Computed properties of La6BiAsO12 (R-3)

La6BiAsO12 was modelled from La3BiO6 (R-3) by replacing 50% of the Bi by As in an ordered pattern.

r2SCAN: meta-GGA DFT (our DFT code), gave the structure
HSE06: hybrid DFT (our DFT code), at the r2SCAN geometry
PBEsol: plane-wave DFT (our DFT code), relaxed for itself

Computing times, on virtual CPUs of a shared Intel Xeon server
Method | k-points | One run
r2SCAN (our DFT code) | 3×3×3 | 97 s on 1 CPU
PBEsol (our DFT code) | 3×3×3 | 65 s on 1 CPU
r2SCAN+D3(BJ)-ATM (our DFT code) | 3×3×3 | 48 s on 1 CPU
SCAN+rVV10 (VASP) | 3×3×3 | not given
DD-RSH-CAM (VASP) | 2×2×2 | not given
HSE06 (our DFT code) | 2×2×2 | 96 s on 1 CPU
One run is the wall time to compute the 20-atom cell from scratch, at fixed geometry with those k-points, plus any analysis of its bands, orbitals and charges, which differs between methods. One run of DD-RSH-CAM (VASP) leaves out the run for its permittivity.

A machine-learned potential finds that this structure, once disturbed, distorts and gains at least 24 meV per atom. Spin-orbit coupling is left out of the properties listed below, though the crystal holds Bi.

The crystal is trigonal (R-3). Its primitive cell in POSCAR format:
La6BiAsO12
1.0
5.165 2.982 -3.7546
0 -5.9641 -3.7546
-5.165 2.982 -3.7546
O La As Bi
12 6 1 1
Direct
0.9132 0.041 0.7006
0.0868 0.959 0.2994
0.7006 0.9132 0.041
0.2994 0.0868 0.959
0.041 0.7006 0.9132
0.959 0.2994 0.0868
0.437 0.5898 0.1821
0.563 0.4102 0.8179
0.1821 0.437 0.5898
0.8179 0.563 0.4102
0.5898 0.1821 0.437
0.4102 0.8179 0.563
0.2369 0.4194 0.9325
0.7631 0.5806 0.0675
0.9325 0.2369 0.4194
0.0675 0.7631 0.5806
0.4194 0.9325 0.2369
0.5806 0.0675 0.7631
0 0 0
0.5 0.5 0.5

Band gap (eV): r2SCAN gives 2.61, HSE06 gives 3.35, PBEsol gives 2.34
Formation energy (eV/atom): r2SCAN gives −3.011, PBEsol gives −2.866
Volume per atom (Å³): r2SCAN gives 17.35, PBEsol gives 16.99
Bulk modulus (GPa): PBEsol gives 120

In r2SCAN the gap is indirect; the valence edge is mainly O p and As s.

At 0 K, r2SCAN finds it unstable, with imaginary vibration at the zone centre (down to 244i cm⁻¹).